Relaxed structures: Ni2Fe2Co2Pd

The Pd and Co atoms of Ni2Fe2Co2Pd were arranged in different patterns on the sites that they share. All patterns used one cell of 14 atoms with 6 of these sites, and the atoms and the lattice relaxed.

Ni2Fe2Co2Pd (Pm), Pm order with 46% unlike pairs, spin-polarized, relaxed in PBEsol:
{"group": "Pm", "cell": {"a": 4.362, "b": 2.539, "c": 14.456, "beta": 96.41}, "sites": [["Co", "1a", 0.442, 0, 0.2864], ["Co", "1a", 0.7154, 0, 0.1432], ["Co", "1b", 0.3541, 0.5, 0.571], ["Co", "1b", 0.9287, 0.5, 0.2837], ["Fe", "1a", 0.138, 0, 0.4249], ["Fe", "1a", 0.5659, 0, 0.7191], ["Fe", "1b", 0.0765, 0.5, 0.722], ["Fe", "1b", 0.6334, 0.5, 0.4254], ["Ni", "1a", 0.2878, 0, 0.8594], ["Ni", "1a", 0.9937, 0, 0.995], ["Ni", "1b", 0.5092, 0.5, 0.9988], ["Ni", "1b", 0.7845, 0.5, 0.8573], ["Pd", "1a", 0.8559, 0, 0.5732], ["Pd", "1b", 0.215, 0.5, 0.1407]]}

Ni2Fe2Co2Pd (Pm), Pm order with 42% unlike pairs, spin-polarized, relaxed in PBEsol:
{"group": "Pm", "cell": {"a": 4.364, "b": 2.545, "c": 14.409, "beta": 96.33}, "sites": [["Co", "1a", 0.7095, 0, 0.136], ["Co", "1a", 0.8534, 0, 0.5754], ["Co", "1b", 0.348, 0.5, 0.5727], ["Co", "1b", 0.9313, 0.5, 0.2865], ["Fe", "1a", 0.135, 0, 0.4325], ["Fe", "1a", 0.5615, 0, 0.7129], ["Fe", "1b", 0.0639, 0.5, 0.7142], ["Fe", "1b", 0.6444, 0.5, 0.4372], ["Ni", "1a", 0.278, 0, 0.8521], ["Ni", "1a", 0.9833, 0, 0.9886], ["Ni", "1b", 0.4986, 0.5, 0.9923], ["Ni", "1b", 0.7757, 0.5, 0.8509], ["Pd", "1a", 0.4377, 0, 0.29], ["Pd", "1b", 0.2029, 0.5, 0.1332]]}

Ni2Fe2Co2Pd (Cm), R3m order with 25% unlike pairs, spin-polarized, relaxed in PBEsol:
{"group": "Cm", "cell": {"a": 4.399, "b": 2.541, "c": 14.318, "beta": 95.89}, "sites": [["Co", "2a", 0.0741, 0.5, 0.7067], ["Co", "2a", 0.1472, 0, 0.4291], ["Fe", "2a", 0.3597, 0.5, 0.5676], ["Fe", "2a", 0.4347, 0, 0.2885], ["Ni", "2a", 0.0091, 0, 0.0116], ["Ni", "2a", 0.2221, 0.5, 0.1502], ["Pd", "2a", 0.2915, 0, 0.8591]]}

Ni2Fe2Co2Pd (Cm), R3m order with 0% unlike pairs, spin-polarized, relaxed in PBEsol:
{"group": "Cm", "cell": {"a": 4.386, "b": 2.535, "c": 14.422, "beta": 95.92}, "sites": [["Co", "2a", 0.2082, 0.5, 0.1391], ["Co", "2a", 0.4205, 0, 0.274], ["Fe", "2a", 0.0699, 0.5, 0.7247], ["Fe", "2a", 0.1329, 0, 0.4152], ["Ni", "2a", 0.2827, 0, 0.8625], ["Ni", "2a", 0.4961, 0.5, 0.0019], ["Pd", "2a", 0.3512, 0.5, 0.5698]]}
